Relaxed structures: Fe2Co3MnNi2

In Fe2Co3MnNi2, a fraction x of the Mn atoms was replaced by Pd. Every composition used one cell of 16 atoms with 2 of these sites, and the atoms and the lattice relaxed.

Fe4Co6MnPdNi4 (Fmmm), spin-polarized, relaxed in r2SCAN:
{"group": "Fmmm", "cell": {"a": 6.763, "b": 7.377, "c": 14.723}, "sites": [["Co", "8f", 0.25, 0.25, 0.25], ["Co", "16n", 0.2396, 0, 0.3693], ["Fe", "16m", 0, 0.2443, 0.1309], ["Mn", "4b", 0, 0, 0.5], ["Ni", "8e", 0.25, 0.25, 0], ["Ni", "8i", 0, 0, 0.2469], ["Pd", "4a", 0, 0, 0]]}

Fe2Co3PdNi2 (Pmmm), spin-polarized, relaxed in PBEsol:
{"group": "Pmmm", "cell": {"a": 3.531, "b": 3.549, "c": 7.132}, "sites": [["Co", "1g", 0, 0.5, 0.5], ["Co", "2t", 0.5, 0.5, 0.261], ["Fe", "2q", 0, 0, 0.2622], ["Ni", "1d", 0.5, 0, 0.5], ["Ni", "1e", 0, 0.5, 0], ["Pd", "1b", 0.5, 0, 0]]}

Fe2Co3PdNi2 (Pmmm), spin-polarized, relaxed in r2SCAN:
{"group": "Pmmm", "cell": {"a": 3.51, "b": 3.661, "c": 7.192}, "sites": [["Co", "1g", 0, 0.5, 0.5], ["Co", "2t", 0.5, 0.5, 0.26], ["Fe", "2q", 0, 0, 0.264], ["Ni", "1d", 0.5, 0, 0.5], ["Ni", "1e", 0, 0.5, 0], ["Pd", "1b", 0.5, 0, 0]]}
